Relaxed structures: CsPbF3

The crystal structure of CsPbF3 was changed from Pm-3m to Amm2 or I4/mcm. The composition was held, and the atoms and the lattice relaxed within each structure's symmetry.

CsPbF3 (Amm2), relaxed in PBE (Quantum ESPRESSO):
{"group": "Amm2", "cell": {"a": 4.93, "b": 9.699, "c": 9.699}, "sites": [["Cs", "2b", 0.5, 0, 0.4925], ["Cs", "2b", 0.5, 0, 0.9952], ["F", "2a", 0, 0, 0.2881], ["F", "2a", 0, 0, 0.6952], ["F", "4d", 0, 0.2036, 0.9937], ["F", "4e", 0.5, 0.249, 0.2419], ["Pb", "4d", 0, 0.2497, 0.7429]]}

CsPbF3 (I4/mcm), relaxed in PBE (Quantum ESPRESSO):
{"group": "I4/mcm", "cell": {"a": 6.854, "c": 9.856}, "sites": [["Cs", "4b", 0, 0.5, 0.25], ["F", "4a", 0, 0, 0.25], ["F", "8h", 0.202, 0.298, 0.5], ["Pb", "4c", 0, 0, 0]]}
